Relaxed structures: Bi2O3

Films of Bi2O3 with (001) faces were cut to different thicknesses. Each has the bulk's composition, and bare surfaces. The in-plane lattice was held at the bulk's, and all atoms relaxed.

Bi2O3 (Pccn), relaxed in PBEsol (Quantum ESPRESSO):
{"group": "Pccn", "cell": {"a": 4.921, "b": 12.649, "c": 5.615}, "sites": [["Bi", "8e", 0.0349, 0.1259, 0.181], ["O", "4c", 0.25, 0.25, 0.4778], ["O", "8e", 0.1038, 0.0593, 0.8214]]}

The (001) surface of Bi2O3 (Pccn), 5.6 Å film, relaxed in PBEsol (Quantum ESPRESSO):
20
Lattice="4.9188 0 0 0 12.6501 0 0 0 17.8337" pbc="T T F"
O 1.23 3.163 6.379
O 4.549 0.035 6.468
O 2.83 6.29 6.468
Bi 0.062 1.845 7.531
Bi 2.397 4.48 7.531
Bi 2.255 7.778 7.796
Bi 0.204 11.197 7.796
O 3.689 9.488 8.149
O 1.587 0.616 8.398
O 0.872 5.709 8.398
O 3.331 6.941 9.436
O 4.047 12.034 9.436
O 1.23 3.163 9.685
Bi 2.663 1.453 10.038
Bi 4.715 4.872 10.038
Bi 4.856 8.17 10.303
Bi 2.522 10.805 10.303
O 0.37 6.36 11.365
O 2.089 12.615 11.365
O 3.689 9.488 11.455

The (001) surface of Bi2O3 (Pccn), 8.4 Å film, relaxed in PBEsol (Quantum ESPRESSO):
30
Lattice="4.9188 0 0 0 12.6501 0 0 0 20.6313" pbc="T T F"
O 0.01 0.304 6.434
O 2.449 6.021 6.434
O 3.689 9.488 6.66
Bi 2.145 8.001 6.89
Bi 0.314 10.975 6.89
O 1.23 3.163 7.027
Bi 0.256 1.654 8.116
Bi 2.204 4.671 8.116
O 2.705 7.597 8.886
O 4.674 11.378 8.886
O 2.02 0.672 9.14
O 0.439 5.653 9.14
Bi 4.686 7.934 9.579
Bi 2.692 11.041 9.579
O 1.23 3.163 9.869
O 3.689 9.488 10.762
Bi 2.227 1.609 11.052
Bi 0.233 4.716 11.052
O 4.48 6.997 11.491
O 2.898 11.978 11.491
O 0.245 1.272 11.745
O 2.214 5.053 11.745
Bi 2.715 7.979 12.515
Bi 4.663 10.996 12.515
O 3.689 9.488 13.605
Bi 4.604 1.675 13.741
Bi 2.774 4.65 13.741
O 1.23 3.163 13.971
O 2.47 6.629 14.198
O 4.908 12.346 14.198

The (001) surface of Bi2O3 (Pccn), 11.2 Å film, relaxed in PBEsol (Quantum ESPRESSO):
40
Lattice="4.9188 0 0 0 12.6501 0 0 0 23.429" pbc="T T F"
O 3.689 9.488 6.001
Bi 2.253 8.016 6.557
Bi 0.206 10.959 6.557
O 4.168 0.002 7.288
O 1.23 3.163 7.278
O 3.21 6.323 7.288
Bi 0.137 1.784 8.481
Bi 2.322 4.541 8.481
O 2.356 8.635 8.553
O 0.103 10.34 8.553
Bi 4.418 7.951 9.189
Bi 2.96 11.024 9.189
O 1.645 0.62 9.411
O 0.815 5.705 9.411
O 1.23 3.163 10.113
O 3.689 9.488 10.651
O 3.86 6.828 10.977
O 3.518 12.147 10.977
Bi 2.397 1.587 11.231
Bi 0.063 4.738 11.231
Bi 2.522 7.912 12.198
Bi 4.856 11.063 12.198
O 1.059 0.503 12.452
O 1.4 5.822 12.452
O 1.23 3.163 12.778
O 3.689 9.488 13.316
O 3.274 6.945 14.018
O 4.104 12.03 14.018
Bi 0.501 1.626 14.24
Bi 1.959 4.699 14.24
O 2.563 2.31 14.876
O 4.816 4.015 14.876
Bi 4.781 8.109 14.948
Bi 2.597 10.866 14.948
O 0.751 6.327 16.141
O 1.709 12.649 16.141
O 3.689 9.488 16.151
Bi 2.666 1.691 16.872
Bi 4.712 4.634 16.872
O 1.23 3.163 17.428
